Trigonal Ce2Au2SiGe from first principles

Ce2Au2SiGe was modelled from CeAuGe (P63mc) by making a 1 + 1 superlattice of Ge and Si (0001) planes.

How was it computed?
We optimised the atoms and lattice with plane-wave PBEsol in VASP, keeping the symmetry. We then ran r2SCAN+SOC (VASP) and TM (VASP) on the result. For comparison we relaxed it with the machine-learned potential MACE-MPA-0.

Computing times, on virtual CPUs of a shared AMD EPYC server
Method | k-points | One run
PBEsol (VASP) | 10×10×5 | not given
r2SCAN (GPAW) | 10×10×5 | 6.5 min on 8 CPUs
r2SCAN+SOC (VASP) | 10×10×5 | not given
TM (VASP) | 10×10×5 | not given
MACE-MPA-0 | n/a | under 1 s on 1 CPU
One run is the wall time to compute the 6-atom cell from scratch, at fixed geometry with those k-points, plus any analysis of its bands, orbitals and charges, which differs between methods.

TM is Tao and Mo's meta-GGA, which comes from an expansion of the density matrix. The density of states is a broadened average over interpolated bands, and can be 20% or more from the value at the Fermi level itself. The spins were started parallel, and another order may lie lower.

Where are the atoms?
data_Ce2Au2SiGe
_symmetry_space_group_name_H-M 'P3m1'
_symmetry_Int_Tables_number 156
_cell_length_a 4.323
_cell_length_b 4.323
_cell_length_c 7.956
_cell_angle_alpha 90
_cell_angle_beta 90
_cell_angle_gamma 120
loop_
_atom_site_label
_atom_site_fract_x
_atom_site_fract_y
_atom_site_fract_z
Si1 0.3333 0.6667 0.757
Ge1 0.6667 0.3333 0.2776
Ce1 0 0 0.0009
Ce2 0 0 0.5031
Au1 0.3333 0.6667 0.231
Au2 0.6667 0.3333 0.7494

What is known of its stability?
At 0 K, MACE-MPA-0 finds no imaginary vibration in a supercell of 24 atoms.

What does the calculation predict?
Formation energy (eV/atom): PBEsol gives −0.729, MACE-MPA-0 gives −0.734
Spin moment per atom (μB): PBEsol gives 0.28, r2SCAN+SOC gives 0.34, TM gives 0.34
Volume per atom (Å³): PBEsol gives 21.46, MACE-MPA-0 gives 22.47
Bulk modulus (GPa): MACE-MPA-0 gives 73
Density of states within 0.4 eV of E_F (states/eV per atom): r2SCAN+SOC gives 0.80, TM gives 1.53

It has no band gap in PBEsol.